Crystal record: Ga4N2AsSb (Pmm2)

This crystal was built from In4N2AsSb (Pmm2; itself made from In2PAs by substitution) by replacing In by Ga.

Structure relaxed by r2SCAN in our DFT code. Relaxed separately: the hybrid HSE06 (our DFT code), the machine-learned potential PET-OMAD-S and BEEF-vdW (VASP).

Computing times, on virtual CPUs of a shared AMD EPYC server
Method | k-points | One run
r2SCAN (our DFT code) | 10×5×7 | 88 s on 1 CPU
r2SCAN (VASP) | 10×5×7 | not given
BEEF-vdW (VASP) | 10×5×7 | not given
r2SCAN+rVV10 (VASP) | 10×5×7 | not given
HSE06 (our DFT code) | 8×4×6 | 79 s on 4 CPUs
PET-OMAD-S | n/a | under 1 s on 1 CPU
One run is the wall time to compute the 8-atom cell from scratch, at fixed geometry with those k-points, plus any analysis of its bands, orbitals and charges, which differs between methods.

The cell's proportions changed by 26% as it relaxed. A machine-learned potential finds that this structure, once disturbed, distorts and gains at least 15 meV per atom. HSE06 tends to make a metal's bands too wide and its moments too large, so a GGA is often nearer to measurement. BEEF-vdW is a GGA with nonlocal correlation for dispersion forces, fitted with surface chemistry in mind. The density of states is a broadened average over interpolated bands, and can be 20% or more from the value at the Fermi level itself.

data_Ga4N2AsSb
_symmetry_space_group_name_H-M 'Pmm2'
_symmetry_Int_Tables_number 25
_cell_length_a 3.197
_cell_length_b 8.281
_cell_length_c 5.547
_cell_angle_alpha 90
_cell_angle_beta 90
_cell_angle_gamma 90
loop_
_atom_site_label
_atom_site_fract_x
_atom_site_fract_y
_atom_site_fract_z
N1 0 0.2993 0.4979
As1 0.5 0.5 0.9865
Ga1 0 0 0.3938
Ga2 0.5 0.2798 0.6844
Ga3 0 0.5 0.3277
Sb1 0.5 0 0.9274

Property | r2SCAN | HSE06 | PET-OMAD-S | BEEF-vdW
Formation energy (eV/atom) | −0.051 | −0.001 | −0.051 | 0.022
Volume per atom (Å³) | 18.36 | 18.41 | 17.72 | 19.59
Density of states at E_F (states/eV per atom) | 0.18 | 0.16 | n/a | 0.19
Highest phonon at Γ (cm⁻¹) | 622 | 652 | 599 | n/a

It has no band gap in r2SCAN. It has none in HSE06 either. Local-orbital PBEsol in the program CP2K has no result, as it failed a test of convergence.

At 0 K, r2SCAN finds it unstable, with imaginary vibration at the zone centre (down to 105i cm⁻¹).